Relaxed structures: BaSeO4

In BaSeO4, every Ba atom was replaced by Ca or Sr. Each began in the structure of BaSeO4, and the atoms and the lattice relaxed within its symmetry.

BaSeO4 (F-43m), unstable to distortion according to a learned potential, relaxed in PBEsol (Quantum ESPRESSO):
{"group": "F-43m", "cell": {"a": 7.564}, "sites": [["Ba", "4b", 0, 0, 0.5], ["O", "16e", 0.1262, 0.1262, 0.1262], ["Se", "4a", 0, 0, 0]]}

SrSeO4 (F-43m), unstable to distortion according to a learned potential, relaxed in PBEsol (Quantum ESPRESSO):
{"group": "F-43m", "cell": {"a": 7.454}, "sites": [["O", "16e", 0.1278, 0.1278, 0.1278], ["Se", "4a", 0, 0, 0], ["Sr", "4b", 0, 0, 0.5]]}

SrSeO4 (F-43m), held on the lattice of BaSeO4, relaxed in PBEsol (Quantum ESPRESSO):
{"group": "F-43m", "cell": {"a": 7.565}, "sites": [["O", "16e", 0.1263, 0.1263, 0.1263], ["Se", "4a", 0, 0, 0], ["Sr", "4b", 0, 0, 0.5]]}
